Trigonal Cs3Sn2PbBr9 from first principles

This crystal was modelled from CsPbBr3 (Pm-3m) by replacing 66.7% of the Pb by Sn in an ordered pattern.

Structure relaxed by PBEsol in the program GPAW. Also run on that structure: the hybrid HSE06 (our DFT code). Relaxed separately: the machine-learned potential MACE-MPA-0.

Computing times, on virtual CPUs of a shared Intel Xeon (Granite Rapids) server
Method | k-points | One run
PBEsol (GPAW) | 4×4×3 | not given
r2SCAN (our DFT code) | 4×4×3 | 80 s on 1 CPU
HSE06 (our DFT code) | 2×2×2 | 7.3 min on 1 CPU
MACE-MPA-0 | n/a | under 1 s on 1 CPU
One run is the wall time to compute the 15-atom cell from scratch, at fixed geometry with those k-points, plus any analysis of its bands, orbitals and charges, which differs between methods.

Spin-orbit coupling is left out of the properties listed below, though the crystal holds Pb. The formation energy's elemental references include the Br2 molecule.

Property | Method and value
Band gap (eV) | PBEsol gives 0.54, HSE06 gives 1.10
Formation energy (eV/atom) | PBEsol gives −1.382, MACE-MPA-0 gives −1.410
Volume per atom (Å³) | PBEsol gives 38.91, MACE-MPA-0 gives 41.80
Harmonic-mean electron mass (m_e) | PBEsol gives 0.117
Harmonic-mean hole mass (m_e) | PBEsol gives 0.06

In PBEsol the gap is direct in this ordered cell; the valence edge is mainly Br p and Sn s; the conduction edge is mainly Sn p and Pb p.

At 0 K, PBE in our DFT code finds a vibration that is very soft or unstable.

The crystal is trigonal (P-3m1). Its primitive cell in fractional coordinates:
a, b, c = 8.195, 8.195, 10.035 Å; α, β, γ = 90°, 90°, 120°
Br 0.3372 0.1686 0.6694
Br 0.6628 0.8314 0.3306
Br 0 0.5 0
Br 0.5 0 0
Br 0.8314 0.6628 0.6694
Br 0.1686 0.3372 0.3306
Br 0.5 0.5 0
Br 0.8314 0.1686 0.6694
Br 0.1686 0.8314 0.3306
Cs 0 0 0
Cs 0.3333 0.6667 0.6675
Cs 0.6667 0.3333 0.3325
Sn 0.6667 0.3333 0.836
Sn 0.3333 0.6667 0.164
Pb 0 0 0.5

Sn has 6 Br at 2.87 to 2.88 Å; Pb has 6 Br at 2.94 Å.